Computed properties of TiAg2In (P4mm)

TiAg2In was derived from ZrAg2In (P4mm) by replacing Zr by Ti.

How was it computed?
r2SCAN: meta-GGA DFT (our DFT code), gave the structure
HSE06: hybrid DFT (our DFT code), relaxed for itself

Computing times, on virtual CPUs of a shared AMD EPYC server
Method | k-points | One run
r2SCAN (our DFT code) | 11×11×5 | 42 s on 1 CPU
MS1 (VASP) | 11×11×5 | not given
SCAN (VASP) | 11×11×5 | not given
HSE06 (our DFT code) | 9×9×4 | 87 s on 2 CPUs
One run is the wall time to compute the 4-atom cell from scratch, at fixed geometry with those k-points, plus any analysis of its bands, orbitals and charges, which differs between methods.

The plasma energy is the unscreened one, from the bands' slopes on the Fermi surface, which was sampled on a fine grid of its own, and not on the k-mesh. It is not the plasmon's energy, which is shifted by transitions between bands. Among metals that have been measured, Drude fits to optical data mostly come within 10% of such values for simple and noble metals. They are up to about 40% lower for transition metals and their compounds, and lower still for strongly correlated ones. The mean over directions is a root mean square. The resistivity is only the part that phonons cause in a perfect, ordered crystal, by the Boltzmann equation with harmonic phonons and no thermal expansion. In tests, half of 74 compounds measured 1.1 to 2 times r2SCAN's value, or 1.2 to 2.1 times PBEsol's, in part from their defects. A quarter measured more, carbides often several times as much, and a few about a third less than was computed. The mean over directions is the inverse of the mean conductivity, and is near a polycrystal's value. HSE06 tends to make a metal's bands too wide and its moments too large, so a GGA is often nearer to measurement.

What does the calculation predict?
Property | Method and value
Formation energy (eV/atom) | r2SCAN gives −0.041, HSE06 gives −0.019
Volume per atom (Å³) | r2SCAN gives 18.20, HSE06 gives 18.40
Resistivity from phonons at 300 K (mean over directions), in μΩ cm | r2SCAN gives 22.0
Drude plasma energy (mean over directions), in eV | r2SCAN gives 4.35

It has no band gap in r2SCAN, and the states at the Fermi level are mainly Ti d. It has none in HSE06 either.

What is known of its stability?
At 0 K, r2SCAN finds no imaginary vibration in a supercell of 128 atoms.

Where are the atoms?
The crystal is tetragonal (P4mm). Its primitive cell in fractional coordinates:
a, b, c = 3.01, 3.01, 8.036 Å; α, β, γ = 90°, 90°, 90°
Ti 0 0 0.4849
Ag 0 0 0.0004
Ag 0.5 0.5 0.2459
In 0.5 0.5 0.7388